Relaxed structures: HfWTi2O8

In HfWTi2O8, every Hf atom was replaced by Nb, Mo or Ru. Each began in the structure of HfWTi2O8, and the atoms and the lattice relaxed within its symmetry.

NbWTi2O8 (Cm), relaxed in LDA (VASP):
{"group": "Cm", "cell": {"a": 12.645, "b": 3.794, "c": 6.49, "beta": 111.8}, "sites": [["Nb", "2a", 0.4042, 0.5, 0.3306], ["O", "2a", 0.0606, 0, 0.3284], ["O", "2a", 0.1178, 0.5, 0.6558], ["O", "2a", 0.1503, 0, 0.9899], ["O", "2a", 0.234, 0.5, 0.3464], ["O", "2a", 0.263, 0, 0.6533], ["O", "2a", 0.3497, 0.5, 0.0054], ["O", "2a", 0.372, 0, 0.3424], ["O", "2a", 0.4453, 0.5, 0.682], ["Ti", "2a", 0.1969, 0, 0.2787], ["Ti", "2a", 0.3075, 0.5, 0.7179], ["W", "2a", 0.0987, 0, 0.6692]]}

MoWTi2O8 (Cm), relaxed in LDA (VASP):
{"group": "Cm", "cell": {"a": 12.413, "b": 3.818, "c": 6.405, "beta": 110.98}, "sites": [["Mo", "2a", 0.4019, 0.5, 0.338], ["O", "2a", 0.0608, 0, 0.3253], ["O", "2a", 0.113, 0.5, 0.6639], ["O", "2a", 0.1534, 0, 0.986], ["O", "2a", 0.2349, 0.5, 0.3484], ["O", "2a", 0.2627, 0, 0.6532], ["O", "2a", 0.3463, 0.5, 0.0108], ["O", "2a", 0.3869, 0, 0.3343], ["O", "2a", 0.4421, 0.5, 0.6805], ["Ti", "2a", 0.2, 0, 0.2759], ["Ti", "2a", 0.3025, 0.5, 0.7243], ["W", "2a", 0.0955, 0, 0.6595]]}

RuWTi2O8 (Cm), relaxed in LDA (VASP):
{"group": "Cm", "cell": {"a": 12.438, "b": 3.829, "c": 6.338, "beta": 110.49}, "sites": [["O", "2a", 0.0657, 0, 0.3308], ["O", "2a", 0.1168, 0.5, 0.6665], ["O", "2a", 0.1506, 0, 0.9764], ["O", "2a", 0.2418, 0.5, 0.3479], ["O", "2a", 0.257, 0, 0.6593], ["O", "2a", 0.3524, 0.5, 0.015], ["O", "2a", 0.3703, 0, 0.3321], ["O", "2a", 0.4402, 0.5, 0.6762], ["Ru", "2a", 0.4062, 0.5, 0.34], ["Ti", "2a", 0.2076, 0, 0.2737], ["Ti", "2a", 0.3011, 0.5, 0.7292], ["W", "2a", 0.0902, 0, 0.6529]]}

RuWTi2O8 (Cm), held on the lattice of HfWTi2O8, relaxed in r2SCAN (our DFT code):
{"group": "Cm", "cell": {"a": 12.222, "b": 3.934, "c": 6.652, "beta": 106.28}, "sites": [["O", "2a", 0.069, 0, 0.3393], ["O", "2a", 0.1305, 0.5, 0.6816], ["O", "2a", 0.1372, 0, 0.9763], ["O", "2a", 0.2408, 0.5, 0.3073], ["O", "2a", 0.2616, 0, 0.6872], ["O", "2a", 0.3631, 0.5, 0.0374], ["O", "2a", 0.387, 0, 0.3297], ["O", "2a", 0.4186, 0.5, 0.6386], ["Ru", "2a", 0.0899, 0, 0.656], ["Ti", "2a", 0.1987, 0, 0.2376], ["Ti", "2a", 0.2915, 0.5, 0.7613], ["W", "2a", 0.4122, 0.5, 0.3476]]}

RuWTi2O8 (Cm), held on the lattice of HfWTi2O8, relaxed in LDA (VASP):
{"group": "Cm", "cell": {"a": 12.093, "b": 3.903, "c": 6.582, "beta": 106.32}, "sites": [["O", "2a", 0.0701, 0, 0.3417], ["O", "2a", 0.1269, 0.5, 0.6777], ["O", "2a", 0.1383, 0, 0.974], ["O", "2a", 0.2386, 0.5, 0.3129], ["O", "2a", 0.2616, 0, 0.6834], ["O", "2a", 0.36, 0.5, 0.0345], ["O", "2a", 0.3883, 0, 0.3295], ["O", "2a", 0.4215, 0.5, 0.6457], ["Ru", "2a", 0.0913, 0, 0.6582], ["Ti", "2a", 0.2002, 0, 0.2406], ["Ti", "2a", 0.2927, 0.5, 0.7565], ["W", "2a", 0.4104, 0.5, 0.3454]]}
